Relaxed structures from a DFT study of interstitial Al in WO3 (P21/c)

They can include metastable forms and reference structures, such as a clean host or a free molecule. Learned potentials proposed many of the starting structures, and made any amorphous part.

A periodic cell (1 Al, 48 O and 16 W atoms, charge +3), relaxed in r2SCAN:
65
Lattice="0 -10.3897 0 10.5708 0 0.0118 5.0934 -5.1948 7.7434" pbc="T T T"
O 4.026 -1.682 0.032
O 1.436 -8.662 0.106
O 9.258 -6.806 0.089
O 9.252 -1.649 0.117
Al 3.353 -9.126 0.369
O 4.852 -9.915 1.342
O 2.485 -10.456 1.51
W 6.603 -9.131 1.607
O 2.482 -5.402 1.626
O 7.628 -10.597 1.715
O 10.223 -10.148 1.714
O 7.629 -5.324 1.721
O 10.314 -5.009 1.709
O 4.977 -4.946 1.658
W 1.275 -4.034 1.657
W 6.371 -3.792 1.683
W 11.564 -8.998 1.867
O 2.884 -8.045 2.095
O 5.514 -7.494 2.131
O 5.458 -2.247 2.124
W 9.198 -11.848 2.218
W 3.785 -11.667 2.163
O 8.065 -7.961 2.206
W 8.988 -6.379 2.229
O 2.737 -2.719 2.2
O 10.716 -2.422 2.209
O 10.697 -7.51 2.282
W 3.972 -6.56 2.258
O 8.019 -2.812 2.253
O 11.833 -9.463 3.822
O 6.468 -9.398 3.814
O 11.881 -4.309 3.783
O 9.167 -11.371 3.938
O 3.878 -11.29 3.862
O 3.88 -6.197 3.949
O 6.462 -4.315 3.853
O 9.04 -6.061 3.962
O 10.284 -13.225 5.429
O 7.601 -12.832 5.4
O 12.977 -12.846 5.487
W 6.45 -9.006 5.525
W 11.788 -3.836 5.472
W 11.867 -9.09 5.582
O 4.917 -8.023 5.591
O 10.236 -8.035 5.566
O 12.91 -7.657 5.588
O 7.6 -7.577 5.577
W 6.528 -3.876 5.55
O 4.986 -13.25 5.662
W 9.127 -11.643 5.982
O 5.333 -10.6 6.042
O 10.665 -5.413 6.044
W 14.48 -11.709 6.112
O 10.597 -10.62 6.13
O 7.932 -10.281 6.098
O 13.217 -10.281 6.066
W 9.239 -6.546 6.059
O 13.28 -5.066 6.067
W 14.472 -6.415 6.156
O 5.428 -5.446 6.156
O 8.101 -4.822 6.438
O 9.025 -12.549 7.602
O 11.822 -13.912 7.662
O 6.405 -8.789 7.707
O 11.664 -8.744 7.705

A periodic cell (1 Al, 120 O and 40 W atoms, charge +3), relaxed in r2SCAN:
161
Lattice="5.0934 -10.3897 7.7434 -10.3788 -5.1948 -7.7494 5.4774 -10.3897 -7.7316" pbc="T T T"
W -3.647 -14.386 -13.815
O -3.715 -14.629 -11.651
O -1.004 -16.537 -11.588
O -6.297 -11.356 -11.585
O -2.521 -18.017 -10.021
W -3.727 -14.195 -9.95
O 0.061 -18.37 -9.918
W 1.561 -14.189 -9.917
O -5.246 -13.183 -9.915
O 0.053 -13.178 -9.929
O -2.564 -12.814 -9.946
O -2.201 -20.608 -9.457
O -4.824 -10.551 -9.457
O -7.532 -10.217 -9.502
W -1.022 -21.978 -9.4
W -1.062 -16.796 -9.411
O 0.446 -15.765 -9.447
O -2.254 -15.423 -9.438
W -6.322 -11.585 -9.43
W -1.06 -11.575 -9.4
O -2.223 -10.17 -9.449
O -4.858 -15.81 -9.343
O 1.507 -19.12 -7.786
O 1.525 -13.962 -7.781
O -3.754 -13.936 -7.794
O -3.752 -8.75 -7.786
O -1.104 -22.369 -7.687
O -1.131 -17.186 -7.702
O -6.394 -11.97 -7.718
O -1.124 -11.989 -7.696
O -6.454 -6.84 -7.688
O 4.148 -12.015 -7.647
O -0.097 -20.515 -6.054
W 1.346 -19.419 -6.071
O 5.194 -15.381 -6.086
W 1.469 -14.365 -6.067
W -3.861 -14.288 -6.087
O -5.35 -10.177 -6.077
W -3.844 -9.175 -6.081
W 1.43 -9.131 -6.067
O -7.968 -5.389 -6.058
O 2.554 -20.927 -6.01
O 2.613 -15.755 -6.036
O -2.692 -15.742 -6.028
O -0.08 -15.338 -6.043
O -2.648 -10.536 -6.027
O 2.611 -10.532 -6.002
O -0.077 -10.155 -6.018
O 5.201 -10.176 -6.032
O 0.376 -23.147 -5.561
O 2.972 -18.353 -5.561
O -2.295 -18.343 -5.555
O 0.362 -17.9 -5.588
O -2.329 -13.152 -5.564
O -4.938 -12.772 -5.591
W -6.49 -11.751 -5.559
O 2.961 -7.941 -5.56
O -4.931 -7.578 -5.577
O 0.375 -7.485 -5.609
W -1.198 -6.525 -5.577
O 2.961 -23.56 -5.525
W -1.143 -22.165 -5.548
W 3.94 -22.04 -5.543
W 4.144 -16.974 -5.511
W -1.22 -16.857 -5.531
O 2.944 -13.143 -5.497
O 0.366 -12.777 -5.542
O 5.62 -12.779 -5.549
W -1.142 -11.76 -5.511
W 4.108 -11.752 -5.501
O -7.627 -8.005 -5.528
O -2.336 -7.893 -5.529
W -6.483 -6.628 -5.543
O 6.717 -14.681 -3.964
O -3.829 -4.214 -3.955
O 1.426 -19.719 -3.91
O -3.91 -14.608 -3.929
O -6.497 -11.359 -3.852
O -3.875 -9.406 -3.936
O 1.423 -9.399 -3.897
O -1.195 -6.061 -3.885
O 4.032 -21.717 -3.824
O -1.192 -16.52 -3.815
O 4.061 -16.518 -3.803
O 1.435 -14.706 -3.845
O -1.195 -11.394 -3.796
O 4.094 -11.342 -3.768
W 6.686 -14.208 -2.277
O 5.174 -13.206 -2.31
O 2.515 -12.809 -2.293
W 1.373 -3.816 -2.271
W 6.734 -19.433 -2.199
W 1.374 -19.346 -2.196
O -0.165 -18.366 -2.172
O 5.153 -18.378 -2.185
O -2.761 -18.013 -2.248
O 7.826 -18.007 -2.185
O 2.497 -17.878 -2.154
W -3.915 -14.194 -2.219
W 1.387 -14.221 -2.16
O -5.442 -13.194 -2.177
O -2.742 -12.824 -2.191
W -3.906 -8.989 -2.232
W 1.367 -9 -2.19
O -0.141 -7.98 -2.184
O -2.726 -7.611 -2.233
O 2.556 -7.646 -2.168
O -0.175 -2.8 -2.164
O -2.767 -2.413 -2.17
O -0.124 -13.229 -2.102
O 5.546 -20.976 -1.687
O 8.167 -20.616 -1.685
W 4.128 -16.876 -1.672
O -5.017 -15.794 -1.667
O 5.586 -15.775 -1.666
O -2.414 -15.415 -1.701
W 4.042 -11.643 -1.73
O -4.989 -10.587 -1.699
O 0.276 -10.604 -1.668
O -2.404 -10.214 -1.684
W -1.238 -6.399 -1.672
O 0.265 -5.38 -1.704
O -2.432 -5.015 -1.709
W -1.233 -16.792 -1.64
O 0.305 -15.81 -1.582
W -1.24 -11.597 -1.639
O 2.868 -10.284 -1.589
O 3.048 -15.2 -1.293
O 6.727 -13.861 -0.096
O 3.962 -12.548 -0.103
O 1.32 -3.554 -0.066
O 6.603 -19.171 -0.044
O 4.042 -17.292 0.023
O -3.965 -13.973 -0.043
O 1.317 -8.774 -0.037
O -1.309 -6.8 0.033
O 1.485 -13.844 0.082
O -1.328 -11.998 0.077
Al 3.371 -14.315 0.386
O 4.876 -15.111 1.314
O 2.513 -15.645 1.491
O -0.293 -15.361 1.641
W 6.608 -14.296 1.592
O 2.442 -10.613 1.641
O 5.012 -10.183 1.596
O 2.41 -5.38 1.647
W 1.225 -3.985 1.628
O 7.647 -15.747 1.671
O -0.257 -10.186 1.692
W 1.268 -9.206 1.661
W 1.057 -14.242 1.842
O 2.923 -13.242 2.073
O 0.148 -12.732 2.205
O 5.528 -12.687 2.157
W 3.993 -11.718 2.223
O 2.776 -7.984 2.177
O 0.176 -7.592 2.202
O 6.411 -14.593 3.755
O 1.256 -9.441 3.823
O 3.873 -11.363 3.917
W 3.889 -11.641 6.122

A periodic cell (1 Al, 48 O and 16 W atoms, charge +3), relaxed in r2SCAN:
65
Lattice="0 -10.3897 0 10.5708 0 0.0118 5.0934 -5.1948 7.7434" pbc="T T T"
O 3.932 -6.815 0.04
O 9.246 -6.851 0.1
O 9.215 -1.557 0.064
Al 3.235 -9.998 0.223
O 1.722 -8.863 0.161
O 4.776 -10.016 1.363
W 6.503 -9.168 1.633
W 1.223 -4.023 1.643
W 6.432 -3.842 1.637
O 2.419 -10.651 1.708
O 10.263 -10.114 1.705
O 2.413 -5.396 1.726
O 7.631 -5.362 1.689
O 10.271 -4.989 1.657
O 5.001 -4.906 1.671
O 7.598 -10.588 1.753
W 11.653 -9.022 1.918
O 5.49 -7.523 2.112
O 10.769 -2.362 2.126
O 5.506 -2.248 2.078
W 9.212 -11.816 2.196
O 8.041 -7.986 2.204
O 10.733 -7.515 2.161
W 3.926 -6.579 2.24
W 9.001 -6.462 2.159
O 8.073 -2.822 2.191
W 3.85 -11.8 2.288
O 2.821 -7.993 2.332
O 2.831 -2.846 2.259
O 11.836 -9.492 3.838
O 6.341 -9.413 3.791
O 6.511 -4.237 3.811
O 11.749 -4.184 3.8
O 9.21 -11.394 3.9
O 3.974 -6.139 3.942
O 9.108 -6.134 3.904
O 3.949 -11.385 3.973
O 7.593 -12.784 5.515
O 12.919 -12.79 5.538
W 6.429 -8.993 5.505
O 7.582 -7.584 5.468
O 12.895 -7.624 5.531
W 6.581 -3.871 5.509
W 11.748 -3.79 5.505
O 10.2 -13.224 5.619
W 11.966 -9.143 5.604
O 10.219 -8.111 5.586
O 4.895 -8.021 5.632
O 4.977 -13.293 5.707
W 9.292 -6.629 5.893
O 7.958 -10.194 5.98
O 10.679 -5.468 5.964
O 13.267 -5.002 6.004
W 14.546 -11.769 6.124
W 9.139 -11.571 6.076
O 5.372 -10.641 6.09
O 10.669 -10.608 6.079
O 13.321 -10.244 6.065
W 14.459 -6.362 6.096
O 5.433 -5.408 6.124
O 8.087 -4.906 6.175
O 11.755 -13.97 7.687
O 6.449 -8.797 7.687
O 11.708 -8.754 7.66
O 8.969 -6.682 7.693

A periodic cell (1 Al, 48 O and 16 W atoms, charge +3), relaxed in r2SCAN:
65
Lattice="0 -10.3897 0 10.5708 0 0.0118 5.0934 -5.1948 7.7434" pbc="T T T"
O 9.427 -6.681 0.032
O 4.209 -1.491 0.042
O 4.026 -6.935 0.133
O 9.284 -1.641 0.06
O 2.496 -10.499 1.631
O 7.718 -10.529 1.611
O 10.368 -10.165 1.572
W 1.275 -9.13 1.626
O 7.745 -5.285 1.649
W 6.499 -3.952 1.649
W 6.543 -9.175 1.658
O 2.435 -5.399 1.67
O 5.033 -5.012 1.706
W 1.313 -4.024 1.705
O 8.073 -7.957 1.935
O 10.334 -4.967 1.923
O 2.763 -2.769 1.895
W 9.26 -11.777 2.106
O 5.07 -10.173 2.056
W 3.914 -11.749 2.209
O 10.717 -7.593 2.249
W 9.203 -6.543 2.195
O 8.055 -2.703 2.224
O 5.426 -2.406 2.249
O 10.749 -2.371 2.22
O 2.795 -7.949 2.272
O 5.503 -7.578 2.333
W 3.984 -6.604 2.304
O 9.227 -10.978 3.801
O 11.854 -9.46 3.846
O 11.982 -4.119 3.827
O 3.62 -11.56 3.927
O 8.936 -6.316 3.92
O 6.538 -4.23 3.852
O 7.031 -9.202 3.993
O 3.847 -6.089 3.989
Al 8.752 -9.406 4.542
O 9.968 -8.302 5.309
O 10.17 -13.261 5.446
O 7.635 -12.769 5.52
O 4.832 -8.011 5.455
W 11.614 -4.002 5.541
W 6.495 -3.789 5.539
O 4.912 -13.222 5.557
W 11.848 -9.064 5.55
O 12.799 -7.548 5.586
O 5.323 -10.643 5.723
W 6.205 -9.093 5.714
O 10.669 -5.553 5.743
O 12.792 -12.834 5.854
O 7.535 -7.614 5.905
O 8.101 -10.218 6.039
W 14.262 -11.802 6.051
O 10.688 -10.712 6.093
O 13.264 -10.183 6.057
W 8.984 -6.503 6.074
W 14.401 -6.331 6.093
O 5.365 -5.395 6.089
O 8.001 -4.996 6.096
W 9.214 -11.745 6.194
O 13.236 -4.968 6.165
O 11.376 -14.117 7.686
O 6.457 -13.857 7.681
O 6.206 -8.962 7.651
O 11.586 -8.737 7.677

A periodic cell (1 Al, 48 O and 16 W atoms, charge +3), relaxed in r2SCAN:
65
Lattice="0 -10.3897 0 10.5708 0 0.0118 5.0934 -5.1948 7.7434" pbc="T T T"
O 9.154 -1.81 0.019
O 3.931 -6.8 0.101
O 1.414 -3.552 0.095
Al 10.184 -3.303 0.15
O 3.956 -1.563 0.052
O 10.168 -4.754 1.35
O 7.718 -10.583 1.685
O 10.26 -10.162 1.688
O 5.082 -10.053 1.697
W 1.102 -9.049 1.671
W 6.775 -9.028 1.662
O 4.951 -4.983 1.735
W 6.364 -3.849 1.703
O 2.39 -10.572 1.752
O 2.411 -5.477 1.813
O 7.648 -5.358 1.755
W 1.587 -3.913 1.924
O 10.677 -2.41 1.941
O 10.775 -7.472 2.041
O 5.549 -7.547 2.122
W 9.197 -6.273 2.092
O 5.426 -2.321 2.118
W 3.968 -11.403 2.158
O 2.834 -8.048 2.201
O 8.155 -7.937 2.165
W 3.984 -6.682 2.209
O 8.02 -2.782 2.25
W 9.156 -11.767 2.257
O 2.884 -2.797 2.288
O 11.724 -9.401 3.823
O 6.457 -9.349 3.825
O 9.304 -6.068 3.823
O 6.445 -4.211 3.836
O 11.638 -4.193 3.808
O 3.956 -11.257 3.905
O 9.223 -11.4 3.959
O 3.986 -6.354 3.996
O 12.83 -12.797 5.479
W 11.843 -9.091 5.547
W 6.544 -9.025 5.535
O 7.565 -7.566 5.519
O 12.847 -7.594 5.518
O 4.89 -13.267 5.594
O 7.572 -12.768 5.553
O 10.175 -8.032 5.624
W 6.574 -3.887 5.553
W 11.673 -3.758 5.584
O 10.133 -13.23 5.658
W 3.959 -11.73 6.016
O 13.244 -10.216 6.007
O 4.86 -8.226 6.023
W 14.359 -6.349 5.979
O 7.972 -5.037 5.95
W 9.111 -11.608 6.128
O 5.393 -10.652 6.113
O 10.601 -10.617 6.094
O 7.944 -10.175 6.062
W 9.237 -6.506 6.072
O 5.33 -5.453 6.076
O 10.668 -5.395 6.106
O 13.244 -4.978 6.054
O 6.422 -14.015 7.688
O 11.798 -13.912 7.677
O 14.28 -12.017 7.744
O 11.671 -8.796 7.719

A periodic cell (1 Al, 48 O and 16 W atoms, charge +3), relaxed in HSE06:
65
Lattice="0 -10.3897 0 10.5708 0 0.0118 5.0934 -5.1948 7.7434" pbc="T T T"
O 4.045 -1.665 0.015
O 1.442 -8.667 0.129
O 9.254 -6.753 0.07
O 9.241 -1.585 0.121
Al 3.332 -9.113 0.385
O 4.848 -9.913 1.353
O 2.487 -10.442 1.517
W 6.593 -9.138 1.6
O 10.255 -10.171 1.74
O 2.492 -5.391 1.654
O 7.655 -5.288 1.746
O 4.999 -4.967 1.683
O 10.334 -5.039 1.733
W 1.272 -4.05 1.651
W 6.373 -3.8 1.682
O 7.63 -10.576 1.752
W 11.565 -9.003 1.88
W 3.779 -11.675 2.143
O 2.874 -8.039 2.088
O 5.494 -7.508 2.112
O 5.432 -2.269 2.1
W 9.197 -11.853 2.223
O 8.034 -7.932 2.16
W 8.982 -6.385 2.229
O 7.998 -2.784 2.231
O 2.713 -2.697 2.151
O 10.686 -2.446 2.174
O 10.657 -7.535 2.25
W 3.977 -6.568 2.255
O 3.869 -11.322 3.834
O 6.451 -9.353 3.818
O 11.826 -9.413 3.826
O 11.871 -4.258 3.783
O 9.189 -11.412 3.94
O 3.907 -6.247 3.943
O 6.463 -4.278 3.874
O 9.025 -6.097 3.953
O 7.629 -12.855 5.417
O 10.324 -13.193 5.459
O 13.013 -12.884 5.518
W 6.459 -8.998 5.525
W 11.795 -3.83 5.472
W 11.873 -9.09 5.588
O 4.958 -7.996 5.632
O 10.274 -7.999 5.587
O 12.944 -7.694 5.626
O 7.63 -7.603 5.598
W 6.536 -3.868 5.563
O 5.019 -13.217 5.691
W 9.128 -11.649 5.992
O 5.3 -10.572 6.002
O 13.174 -10.318 6.02
O 10.642 -5.387 6.01
O 13.261 -5.103 6.021
W 14.486 -11.707 6.105
O 10.56 -10.594 6.131
O 7.913 -10.32 6.071
W 9.249 -6.538 6.059
O 5.403 -5.414 6.135
W 14.475 -6.409 6.161
O 8.089 -4.825 6.45
O 9.019 -12.545 7.609
O 11.83 -13.964 7.661
O 6.41 -8.849 7.706
O 11.665 -8.779 7.716

A periodic cell (1 Al, 48 O and 16 W atoms, charge +2, net moment 1 μB), relaxed in HSE06:
65
Lattice="0 -10.3897 0 10.5708 0 0.0118 5.0934 -5.1948 7.7434" pbc="T T T"
O 4.062 -1.681 0.005
O 1.388 -8.678 0.085
O 9.302 -6.758 0.061
O 9.22 -1.605 0.11
Al 3.392 -9.132 0.421
O 4.836 -9.966 1.364
O 2.465 -10.465 1.493
W 6.634 -9.042 1.618
O 10.276 -10.206 1.74
O 2.483 -5.377 1.685
O 7.67 -5.301 1.722
O 5.013 -5.017 1.715
W 1.302 -3.934 1.675
W 6.43 -3.834 1.674
O 7.636 -10.557 1.764
W 11.599 -9.019 1.837
O 10.354 -5.03 1.786
O 2.85 -8.045 2.026
O 8.021 -7.907 2.111
O 5.43 -7.569 2.106
O 2.703 -2.662 2.14
O 5.373 -2.343 2.126
W 9.149 -11.795 2.22
W 3.846 -11.637 2.152
W 9.08 -6.327 2.226
O 7.95 -2.762 2.237
O 10.624 -2.467 2.165
O 10.639 -7.591 2.266
W 3.937 -6.504 2.26
O 3.875 -11.297 3.85
O 11.843 -9.433 3.832
O 6.483 -9.344 3.836
O 11.898 -4.242 3.797
O 9.167 -11.394 3.944
O 6.499 -4.337 3.909
O 3.872 -6.24 3.957
O 9.032 -6.098 3.955
O 10.316 -13.191 5.43
O 7.623 -12.85 5.4
O 13.009 -12.879 5.541
W 6.459 -8.996 5.536
W 11.786 -3.826 5.483
W 11.877 -9.107 5.578
O 4.955 -7.99 5.622
O 10.269 -8.013 5.566
O 12.936 -7.701 5.625
O 7.626 -7.591 5.619
W 6.552 -3.878 5.58
O 5.022 -13.219 5.659
W 9.118 -11.647 5.978
O 5.309 -10.567 5.997
O 13.184 -10.322 6.039
O 10.643 -5.392 6
O 13.252 -5.097 6.038
W 14.499 -11.713 6.093
O 10.562 -10.606 6.117
O 7.908 -10.31 6.086
W 9.257 -6.557 6.052
W 14.463 -6.409 6.157
O 5.391 -5.417 6.156
O 8.097 -4.818 6.471
O 9.016 -12.559 7.566
O 11.782 -13.955 7.651
O 6.403 -8.834 7.709
O 11.648 -8.79 7.707

A periodic cell (1 Al, 48 O and 16 W atoms, charge +3), relaxed in DD-RSH-CAM:
65
Lattice="0 -10.3897 0 10.5708 0 0.0118 5.0934 -5.1948 7.7434" pbc="T T T"
O 1.453 -8.693 0.15
O 9.266 -6.701 0.054
O 9.231 -1.526 0.117
Al 3.329 -9.101 0.381
O 4.866 -9.914 1.364
O 2.521 -10.421 1.525
W 6.588 -9.135 1.593
O 2.516 -5.37 1.708
O 5.025 -4.99 1.721
W 1.275 -4.064 1.664
W 6.367 -3.808 1.682
O 7.641 -10.534 1.799
O 10.292 -10.196 1.767
O 7.686 -5.251 1.776
O 10.368 -5.069 1.779
W 11.567 -9.007 1.888
O 2.878 -8.023 2.05
W 3.77 -11.682 2.128
O 8.007 -7.89 2.116
O 5.476 -7.519 2.079
O 2.682 -2.67 2.105
O 10.642 -2.477 2.138
O 5.4 -2.304 2.078
W 9.193 -11.858 2.22
O 10.626 -7.569 2.219
W 8.982 -6.382 2.23
O 7.962 -2.743 2.198
W 3.979 -6.575 2.264
O 3.855 -11.354 3.807
O 11.836 -9.358 3.831
O 6.457 -9.289 3.841
O 11.874 -4.2 3.788
O 9.191 -11.452 3.926
O 3.905 -6.305 3.942
O 9.018 -6.143 3.945
O 6.47 -4.268 3.899
O 7.658 -12.886 5.42
O 10.365 -13.16 5.483
W 6.465 -8.988 5.537
W 11.8 -3.822 5.472
O 13.052 -12.927 5.554
W 11.88 -9.1 5.596
O 10.308 -7.968 5.605
O 7.662 -7.633 5.647
W 6.545 -3.867 5.571
O 5.059 -13.183 5.722
O 4.997 -7.958 5.682
O 12.977 -7.748 5.68
W 9.114 -11.648 5.977
O 5.251 -10.536 5.962
O 7.871 -10.359 6.037
O 13.126 -10.367 5.981
O 10.61 -5.356 5.972
O 13.229 -5.148 5.969
W 14.493 -11.707 6.1
O 10.511 -10.57 6.099
W 9.263 -6.539 6.054
O 5.365 -5.379 6.124
W 14.473 -6.401 6.165
O 8.068 -4.835 6.45
O 9.003 -12.532 7.578
O 11.838 -14.011 7.662
O 6.406 -8.912 7.725
O 11.645 -8.824 7.726
O 9.163 -6.825 7.747

A periodic cell (1 Al, 48 O and 16 W atoms, charge +2, net moment 1 μB), relaxed in DD-RSH-CAM:
65
Lattice="0 -10.3897 0 10.5708 0 0.0118 5.0934 -5.1948 7.7434" pbc="T T T"
O 9.308 -6.697 0.049
O 1.388 -8.706 0.102
O 9.192 -1.536 0.114
Al 3.386 -9.11 0.438
O 4.843 -9.966 1.372
O 2.483 -10.443 1.522
W 6.631 -9.038 1.608
O 2.507 -5.367 1.745
W 1.307 -3.944 1.685
W 6.423 -3.841 1.675
O 7.636 -10.523 1.806
O 10.306 -10.227 1.765
W 11.591 -9.025 1.844
O 7.695 -5.277 1.77
O 10.376 -5.064 1.833
O 5.036 -5.037 1.768
O 2.854 -8.033 1.984
W 3.841 -11.641 2.126
O 8.003 -7.878 2.062
O 5.412 -7.576 2.057
O 2.682 -2.645 2.087
O 10.59 -2.491 2.119
O 5.35 -2.379 2.087
W 9.145 -11.812 2.205
O 10.616 -7.615 2.235
W 9.079 -6.326 2.233
O 7.925 -2.736 2.206
W 3.941 -6.509 2.272
O 3.885 -11.35 3.814
O 11.846 -9.38 3.834
O 6.467 -9.265 3.847
O 11.89 -4.182 3.801
O 9.173 -11.44 3.924
O 6.507 -4.322 3.945
O 3.886 -6.319 3.966
O 9.028 -6.151 3.959
O 7.636 -12.865 5.407
O 10.352 -13.157 5.454
W 6.463 -8.976 5.543
W 11.792 -3.806 5.485
O 13.039 -12.907 5.573
W 11.898 -9.128 5.582
O 10.302 -7.981 5.594
W 6.575 -3.88 5.602
O 5.051 -13.193 5.702
O 4.982 -7.967 5.694
O 12.957 -7.745 5.675
O 7.645 -7.614 5.657
W 9.107 -11.64 5.959
O 5.275 -10.542 5.956
O 13.152 -10.365 5.981
O 7.879 -10.335 6.038
W 9.287 -6.559 6.04
O 10.613 -5.355 5.972
O 13.223 -5.135 5.981
W 14.526 -11.724 6.091
O 10.52 -10.575 6.089
O 5.347 -5.387 6.145
W 14.456 -6.397 6.161
O 8.074 -4.813 6.472
O 9.008 -12.537 7.537
O 11.788 -14.001 7.648
O 6.41 -8.909 7.727
O 11.642 -8.853 7.716
O 9.168 -6.833 7.731

A periodic cell (48 O and 16 W atoms), relaxed in DD-RSH-CAM:
64
Lattice="0 -10.3897 0 10.5708 0 0.0118 5.0934 -5.1948 7.7434" pbc="T T T"
O 3.951 -6.701 0.052
O 9.255 -6.69 0.055
O 3.972 -1.492 0.051
O 9.238 -1.508 0.055
W 6.548 -9.18 1.683
W 1.225 -9.148 1.676
W 1.262 -3.984 1.672
W 6.512 -3.955 1.686
O 7.811 -10.455 1.803
O 2.521 -10.441 1.815
O 5.125 -10.266 1.787
O 10.406 -10.262 1.762
O 2.527 -5.256 1.799
O 7.81 -5.246 1.821
O 5.125 -5.073 1.753
O 10.412 -5.067 1.784
O 2.69 -7.873 2.137
O 7.975 -7.873 2.116
O 5.38 -7.65 2.102
O 10.661 -7.641 2.097
O 2.689 -2.675 2.105
O 7.979 -2.678 2.141
O 5.371 -2.455 2.098
O 10.667 -2.451 2.106
W 9.209 -11.785 2.226
W 3.89 -11.746 2.217
W 3.922 -6.59 2.218
W 9.175 -6.556 2.217
O 3.886 -11.486 3.922
O 9.194 -11.47 3.924
O 6.484 -9.29 3.851
O 11.748 -9.305 3.863
O 3.909 -6.273 3.915
O 9.18 -6.291 3.92
O 6.466 -4.111 3.851
O 11.763 -4.09 3.856
O 7.678 -12.901 5.637
W 6.452 -8.993 5.552
W 11.773 -9.026 5.562
O 12.967 -7.704 5.64
W 6.488 -3.834 5.554
W 11.735 -3.799 5.557
O 4.995 -13.132 5.681
O 10.273 -13.127 5.671
O 12.958 -12.897 5.666
O 4.989 -7.931 5.661
O 10.282 -7.938 5.689
O 7.678 -7.705 5.656
O 5.247 -10.51 5.992
O 10.532 -10.51 6.021
O 7.844 -10.322 5.966
O 13.134 -10.329 5.963
O 5.248 -5.316 6.012
O 10.536 -5.316 5.995
O 7.851 -5.136 5.954
O 13.131 -5.127 5.972
W 9.115 -11.595 6.095
W 14.431 -11.629 6.095
W 9.149 -6.437 6.092
W 14.401 -6.4 6.1
O 6.417 -14.07 7.72
O 11.685 -14.09 7.723
O 6.404 -8.893 7.713
O 11.702 -8.873 7.731
